C7H5As (Pc)

C7H5As was derived from C7H5N (Pc) by replacing N by As.

Structure relaxed by r2SCAN+D3(BJ) in our DFT code. Relaxed separately: the hybrid HSE06+D3 (VASP) and rVV10 (our DFT code).

Computing times, on virtual CPUs of a shared AMD EPYC server
Method | k-points | One run
r2SCAN+D3(BJ) (our DFT code) | 9×6×3 | 4 min on 1 CPU
r2SCAN+D3(BJ) (VASP) | 9×6×3 | not given
rVV10 (our DFT code) | 9×6×3 | 2.4 min on 1 CPU
r2SCAN (VASP) | 9×6×3 | not given
TASK (VASP) | 9×6×3 | not given
HSE06+D3 (VASP) | 5×3×2 | not given
HISS+SOC (our DFT code) | 5×3×2 | 5 min on 6 CPUs
One run is the wall time to compute the 26-atom cell from scratch, at fixed geometry with those k-points, plus any analysis of its bands, orbitals and charges, which differs between methods. Semilocal runs correct the energies, forces and stresses of HSE06+D3 (VASP) and HISS+SOC (our DFT code) for a coarse k-mesh, and a single run's time leaves them out.

An atom moved by 0.9 Å as the cell relaxed, so its bonds may not be those that it was built with. The cell's proportions changed by 23% as it relaxed. The formation energy's elemental references include diamond-cubic C. HSE06+D3 (VASP): In tests on layered crystals, this functional mostly had a layer's own lattice within 1%, but put the layers 2 to 3% too far apart. The HSE06+D3 k-mesh is coarse, which can put its gap about 0.05 eV off.

Property | r2SCAN+D3(BJ) | HSE06+D3 | rVV10
Band gap (eV) | 2.47 | 3.25 | 2.04
Formation energy (eV/atom) | 0.256 | n/a | 0.203
Volume per atom (Å³) | 12.30 | 12.97 | 12.20
Harmonic-mean electron mass (m_e) | 1.975 | 2.015 | 1.812
Harmonic-mean hole mass (m_e) | n/a | n/a | 1.53

In r2SCAN+D3(BJ) the gap is indirect; the valence edge is mainly C p and As p; the conduction edge is mainly C p and As p.

In r2SCAN+D3(BJ) it is unstable against its elements.

The crystal is monoclinic, Pc (No. 7), with a = 3.943 Å, b = 5.674 Å, c = 14.345 Å, β = 94.8°. Its sites are H 2a (0.342, 0.569, 0.0556), 2a (0.077, 0.082, 0.2533), 2a (0.817, 0.354, 0.1422), 2a (0.769, 0.708, 0.4743), 2a (0.618, 0.431, 0.3417); C 2a (0.224, 0.738, 0.0659), 2a (0.216, 0.180, 0.6575), 2a (0.070, 0.036, 0.1800), 2a (0.920, 0.193, 0.1147), 2a (0.893, 0.158, 0.0190), 2a (0.366, 0.676, 0.2313), 2a (0.497, 0.548, 0.2911); As 2a (0.052, 0.104, 0.4602).